Relaxed structures: TaMo

Films of TaMo with (110) faces were cut to different thicknesses. Each has the bulk's composition, and bare surfaces. The in-plane lattice was held at the bulk's, and all atoms relaxed.

The (110) surface of TaMo (Pm-3m), 4.5 Å film, relaxed in PBEsol (VASP):
4
Lattice="3.1972 0 0 0 4.5216 0 0 0 15.2608" pbc="T T F"
Ta 1.599 0 6.579
Mo 0 2.261 6.579
Mo 0 0 8.682
Ta 1.599 2.261 8.682

The (110) surface of TaMo (Pm-3m), 9.0 Å film, relaxed in PBEsol (VASP):
8
Lattice="3.1972 0 0 0 4.5216 0 0 0 19.7824" pbc="T T F"
Mo 0 2.261 6.539
Ta 1.599 0 6.589
Ta 1.599 2.261 8.748
Mo 0 0 8.753
Ta 1.599 0 11.035
Mo 0 2.261 11.029
Mo 0 0 13.243
Ta 1.599 2.261 13.193

The (110) surface of TaMo (Pm-3m), 13.6 Å film, relaxed in PBEsol (VASP):
12
Lattice="3.1972 0 0 0 4.5216 0 0 0 24.304" pbc="T T F"
Mo 0 2.261 6.535
Ta 1.599 0 6.582
Mo 0 0 8.749
Ta 1.599 2.261 8.756
Ta 1.599 0 11.033
Mo 0 2.261 11.022
Mo 0 0 13.282
Ta 1.599 2.261 13.271
Ta 1.599 0 15.548
Mo 0 2.261 15.555
Ta 1.599 2.261 17.721
Mo 0 0 17.768

The (110) surface of TaMo (Pm-3m), 18.1 Å film, relaxed in PBEsol (VASP):
16
Lattice="3.1972 0 0 0 4.5216 0 0 0 28.8255" pbc="T T F"
Mo 0 2.261 6.534
Ta 1.599 0 6.579
Mo 0 0 8.746
Ta 1.599 2.261 8.752
Ta 1.599 0 11.029
Mo 0 2.261 11.02
Mo 0 0 13.278
Ta 1.599 2.261 13.279
Ta 1.599 0 15.546
Mo 0 2.261 15.547
Mo 0 0 17.805
Ta 1.599 2.261 17.797
Ta 1.599 0 20.073
Mo 0 2.261 20.08
Ta 1.599 2.261 22.246
Mo 0 0 22.292
